Relaxed structures: LaCoNiAs2

In LaCoNiAs2, a fraction x of the Ni atoms was replaced by Pt. Every composition used one cell of 10 atoms with 2 of these sites, and the atoms and the lattice relaxed.

LaCoNiAs2 (F222), spin-polarized, relaxed in PBEsol:
{"group": "F222", "cell": {"a": 5.736, "b": 5.741, "c": 10.114}, "sites": [["As", "8g", 0, 0, 0.3638], ["Co", "4c", 0.25, 0.25, 0.25], ["La", "4a", 0, 0, 0], ["Ni", "4d", 0.25, 0.25, 0.75]]}

LaCoNiAs2 (F222), spin-polarized, relaxed in r2SCAN (doubtful):
{"group": "F222", "cell": {"a": 5.629, "b": 5.632, "c": 11.175}, "sites": [["As", "8g", 0, 0, 0.3611], ["Co", "4d", 0.25, 0.25, 0.75], ["La", "4a", 0, 0, 0], ["Ni", "4c", 0.25, 0.25, 0.25]]}

LaCoNiAs2 (F222), spin-polarized, relaxed in HSE06 (doubtful):
{"group": "F222", "cell": {"a": 5.754, "b": 5.765, "c": 10.674}, "sites": [["As", "8g", 0, 0, 0.3655], ["Co", "4d", 0.25, 0.25, 0.75], ["La", "4a", 0, 0, 0], ["Ni", "4c", 0.25, 0.25, 0.25]]}

La2Co2NiPtAs4 (C222), spin-polarized, relaxed in r2SCAN (doubtful):
{"group": "C222", "cell": {"a": 5.74, "b": 11.162, "c": 5.74}, "sites": [["As", "8l", 0.238, 0.3853, 0.2384], ["Co", "2a", 0, 0, 0], ["Co", "2c", 0, 0.5, 0.5], ["La", "4k", 0.25, 0.25, 0.7458], ["Ni", "2b", 0, 0.5, 0], ["Pt", "2d", 0, 0, 0.5]]}

La2Co2NiPtAs4 (C222), spin-polarized, relaxed in HSE06 (doubtful):
{"group": "C222", "cell": {"a": 5.837, "b": 10.79, "c": 5.838}, "sites": [["As", "8l", 0.2376, 0.3814, 0.2389], ["Co", "2a", 0, 0, 0], ["Co", "2c", 0, 0.5, 0.5], ["La", "4k", 0.25, 0.25, 0.7465], ["Ni", "2b", 0, 0.5, 0], ["Pt", "2d", 0, 0, 0.5]]}

LaCoPtAs2 (I-4m2), spin-polarized, relaxed in PBEsol:
{"group": "I-4m2", "cell": {"a": 4.054, "c": 11.121}, "sites": [["As", "4e", 0, 0, 0.3721], ["Co", "2c", 0, 0.5, 0.25], ["La", "2a", 0, 0, 0], ["Pt", "2d", 0, 0.5, 0.75]]}

LaCoPtAs2 (started in I-4m2), spin-polarized, relaxed in r2SCAN (doubtful):
{"group": "F222", "cell": {"a": 5.83, "b": 5.833, "c": 11.244}, "sites": [["As", "8g", 0, 0, 0.3695], ["Co", "4d", 0.25, 0.25, 0.75], ["La", "4a", 0, 0, 0], ["Pt", "4c", 0.25, 0.25, 0.25]]}

LaCoPtAs2 (started in I-4m2), spin-polarized, relaxed in HSE06 (doubtful):
{"group": "F222", "cell": {"a": 5.891, "b": 5.904, "c": 10.975}, "sites": [["As", "8g", 0, 0, 0.3729], ["Co", "4d", 0.25, 0.25, 0.75], ["La", "4a", 0, 0, 0], ["Pt", "4c", 0.25, 0.25, 0.25]]}
